Relaxed structures: YZnIn2

In YZnIn2, one Y atom in 8 was replaced by Sc or La. All runs used one cell of 32 atoms, in which the atoms and the lattice relaxed.

YZnIn2 (P4/mmm), relaxed in r2SCAN+SOC:
{"group": "P4/mmm", "cell": {"a": 4.469, "c": 4.477}, "sites": [["In", "2e", 0, 0.5, 0.5], ["Y", "1a", 0, 0, 0], ["Zn", "1c", 0.5, 0.5, 0]]}

YZnIn2 (P4/mmm), relaxed in HSE06:
{"group": "P4/mmm", "cell": {"a": 4.487, "c": 4.492}, "sites": [["In", "2e", 0, 0.5, 0.5], ["Y", "1a", 0, 0, 0], ["Zn", "1c", 0.5, 0.5, 0]]}

YZnIn2 (P4/mmm), relaxed in HSE12s:
{"group": "P4/mmm", "cell": {"a": 4.494, "c": 4.5}, "sites": [["In", "2e", 0, 0.5, 0.5], ["Y", "1a", 0, 0, 0], ["Zn", "1c", 0.5, 0.5, 0]]}

Sc substituting for Y in YZnIn2 (P4/mmm), 1 in 8, relaxed in r2SCAN:
{"group": "I4/mmm", "cell": {"a": 12.595, "c": 8.927}, "sites": [["In", "16k", 0.1253, 0.3747, 0.25], ["In", "16m", 0.1235, 0.1235, 0.2444], ["Sc", "2a", 0, 0, 0], ["Y", "2b", 0, 0, 0.5], ["Y", "4c", 0, 0.5, 0], ["Y", "8h", 0.2479, 0.2479, 0.5], ["Zn", "8i", 0, 0.2456, 0], ["Zn", "8j", 0, 0.25, 0.5]]}

Sc substituting for Y in YZnIn2 (P4/mmm), 1 in 8, relaxed in PBEsol:
{"group": "I4/mmm", "cell": {"a": 12.473, "c": 8.827}, "sites": [["In", "16k", 0.1252, 0.3748, 0.25], ["In", "16m", 0.1236, 0.1236, 0.2446], ["Sc", "2a", 0, 0, 0], ["Y", "2b", 0, 0, 0.5], ["Y", "4c", 0, 0.5, 0], ["Y", "8h", 0.2481, 0.2481, 0.5], ["Zn", "8i", 0, 0.2461, 0], ["Zn", "8j", 0, 0.2499, 0.5]]}

Sc substituting for Y in YZnIn2 (P4/mmm), 1 in 8, relaxed in HSE06:
{"group": "I4/mmm", "cell": {"a": 12.651, "c": 8.939}, "sites": [["In", "16k", 0.1252, 0.3748, 0.25], ["In", "16m", 0.1235, 0.1235, 0.2449], ["Sc", "2a", 0, 0, 0], ["Y", "2b", 0, 0, 0.5], ["Y", "4c", 0, 0.5, 0], ["Y", "8h", 0.2481, 0.2481, 0.5], ["Zn", "8i", 0, 0.2461, 0], ["Zn", "8j", 0, 0.25, 0.5]]}

La substituting for Y in YZnIn2 (P4/mmm), 1 in 8, relaxed in r2SCAN:
{"group": "I4/mmm", "cell": {"a": 12.696, "c": 9.034}, "sites": [["In", "16k", 0.1247, 0.3753, 0.25], ["In", "16m", 0.1265, 0.1265, 0.2555], ["La", "2a", 0, 0, 0], ["Y", "2b", 0, 0, 0.5], ["Y", "4c", 0, 0.5, 0], ["Y", "8h", 0.2479, 0.2479, 0], ["Zn", "8i", 0, 0.2551, 0], ["Zn", "8j", 0, 0.2502, 0.5]]}

La substituting for Y in YZnIn2 (P4/mmm), 1 in 8, relaxed in PBEsol:
{"group": "I4/mmm", "cell": {"a": 12.571, "c": 8.924}, "sites": [["In", "16k", 0.1248, 0.3752, 0.25], ["In", "16m", 0.1264, 0.1264, 0.2553], ["La", "2a", 0, 0, 0], ["Y", "2b", 0, 0, 0.5], ["Y", "4c", 0, 0.5, 0], ["Y", "8h", 0.248, 0.248, 0], ["Zn", "8i", 0, 0.2545, 0], ["Zn", "8j", 0, 0.2503, 0.5]]}

La substituting for Y in YZnIn2 (P4/mmm), 1 in 8, relaxed in r2SCAN+SOC:
{"group": "I4/mmm", "cell": {"a": 12.702, "c": 9.012}, "sites": [["In", "16k", 0.1247, 0.3753, 0.25], ["In", "16m", 0.1265, 0.1265, 0.2556], ["La", "2a", 0, 0, 0], ["Y", "2b", 0, 0, 0.5], ["Y", "4c", 0, 0.5, 0], ["Y", "8h", 0.2479, 0.2479, 0], ["Zn", "8i", 0, 0.255, 0], ["Zn", "8j", 0, 0.2503, 0.5]]}

La substituting for Y in YZnIn2 (P4/mmm), 1 in 8, relaxed in HSE06:
{"group": "I4/mmm", "cell": {"a": 12.752, "c": 9.039}, "sites": [["In", "16k", 0.1247, 0.3753, 0.25], ["In", "16m", 0.1265, 0.1265, 0.255], ["La", "2a", 0, 0, 0], ["Y", "2b", 0, 0, 0.5], ["Y", "4c", 0, 0.5, 0], ["Y", "8h", 0.2481, 0.2481, 0], ["Zn", "8i", 0, 0.2545, 0], ["Zn", "8j", 0, 0.2502, 0.5]]}

La substituting for Y in YZnIn2 (P4/mmm), 1 in 8, relaxed in HSE12s:
{"group": "I4/mmm", "cell": {"a": 12.774, "c": 9.055}, "sites": [["In", "16k", 0.1247, 0.3753, 0.25], ["In", "16m", 0.1265, 0.1265, 0.255], ["La", "2a", 0, 0, 0], ["Y", "2b", 0, 0, 0.5], ["Y", "4c", 0, 0.5, 0], ["Y", "8h", 0.2481, 0.2481, 0], ["Zn", "8i", 0, 0.2545, 0], ["Zn", "8j", 0, 0.2502, 0.5]]}
